NaLiGe2Ta2O10 (C2)

This crystal was modelled from NaGeTaO5 (C2/c) by replacing 50% of the Na by Li in an ordered pattern.

The geometry is from PBEsol (VASP, 520 eV cutoff) under symmetry constraints. Single-point runs followed with the hybrid PBE0 (VASP) and r2SCAN (VASP).

Computing times, on virtual CPUs of a shared server
Method | k-points | One run
PBEsol (VASP) | 5×5×4 | 4 min on 2 CPUs
r2SCAN (VASP) | 5×5×4 | 4.9 min on 4 CPUs
PBE0 (VASP) | 3×3×2 | 6.3 min on 12 CPUs
One run is the wall time to compute the 16-atom cell from scratch, at fixed geometry with those k-points, plus any analysis of its bands, orbitals and charges, which differs between methods.

A machine-learned potential finds that this structure, once disturbed, distorts and gains at least 10 meV per atom. In PBEsol, the valence edge lies off the points of symmetry and was only roughly located, which at times puts the hole mass 10% or more off.

Property | PBEsol | PBE0 | r2SCAN
Band gap (eV) | 3.38 | 5.79 | 3.97
Formation energy (eV/atom) | −2.369 | n/a | n/a
Volume per atom (Å³) | 12.47 | n/a | n/a
Harmonic-mean electron mass (m_e) | 0.635 | n/a | 0.685
Harmonic-mean hole mass (m_e) | 4.39 | n/a | 4.52

In PBEsol the gap is nearly direct; the valence edge is mainly O p; the conduction edge is mainly Ta d. The machine-learned potential MACE-MPA-0 has no result, as it relaxes the crystal to another structure.

Monoclinic, C2 (No. 5), with a = 6.618 Å, b = 8.978 Å, c = 7.383 Å, β = 114.5°
O 2b (0, 0.070, 1/2), 2a (0, 0.925, 0), 4c (0.367, 0.694, 0.114), 4c (0.106, 0.798, 0.363), 4c (0.299, 0.069, 0.332), 4c (0.187, 0.426, 0.179)
Li 2a (0, 0.707, 0)
Na 2b (0, 0.332, 1/2)
Ge 2b (0, 0.687, 1/2), 2a (0, 0.307, 0)
Ta 4c (0.491, 0.499, 0.247)

Na has 5 O at 2.35 to 2.54 Å; Li has 3 O at 1.96 to 2.22 Å; Ta has 6 O at 1.95 to 2.01 Å.